Ga2SbTe3Se (Cm)

This crystal was derived from Ga2SbS4 (I4/m) by replacing S by Se, then replacing 75% of the Se by Te in an ordered pattern.

r2SCAN: meta-GGA DFT (our DFT code), gave the structure
HSE06: hybrid DFT (our DFT code), relaxed for itself
PBEsol: plane-wave DFT (our DFT code), relaxed for itself
PET-MAD-S 1.6: machine-learned potential, relaxed for itself

Computing times, on virtual CPUs of a shared AMD EPYC server
Method | k-points | One run
r2SCAN (our DFT code) | 8×8×8 | 2.3 min on 2 CPUs
PBEsol (our DFT code) | 8×8×8 | 2.7 min on 1 CPU
MVS (VASP) | 8×8×8 | not given
HSE06 (our DFT code) | 7×7×7 | 2.4 min on 12 CPUs
PET-MAD-S 1.6 | n/a | under 1 s on 1 CPU
One run is the wall time to compute the 7-atom cell from scratch, at fixed geometry with those k-points, plus any analysis of its bands, orbitals and charges, which differs between methods.

A machine-learned potential finds that this structure, once disturbed, distorts and gains at least 6 meV per atom. HSE06 tends to make a metal's bands too wide and its moments too large, so a GGA is often nearer to measurement. The density of states is a broadened average over interpolated bands, and can be 20% or more from the value at the Fermi level itself.

The crystal is monoclinic, Cm (No. 8), with a = 11.147 Å, b = 6.696 Å, c = 7.905 Å, β = 132.3°. Its sites are Te 2a (0.3360, 0, 0.151), 2a (0.6573, 0, 0.849), 2a (0.1783, 0, 0.496); Se 2a (0.8369, 0, 0.505); Ga 4b (0.4955, 0.254, 0.501); Sb 2a (0.0004, 0, 0.997).

At 0 K, r2SCAN finds it unstable, with imaginary vibration at the zone centre (down to 73i cm⁻¹).

Property | Method and value
Formation energy (eV/atom) | r2SCAN gives −0.256, HSE06 gives −0.245, PBEsol gives −0.182, PET-MAD-S 1.6 gives −0.276
Volume per atom (Å³) | r2SCAN gives 31.18, HSE06 gives 30.85, PBEsol gives 28.43, PET-MAD-S 1.6 gives 31.80
Density of states within 0.4 eV of E_F (states/eV per atom) | r2SCAN gives 0.43, HSE06 gives 0.37, PBEsol gives 0.42

It has no band gap in r2SCAN, and the states at the Fermi level are mainly Sb p and Te p. It has none in HSE06 either.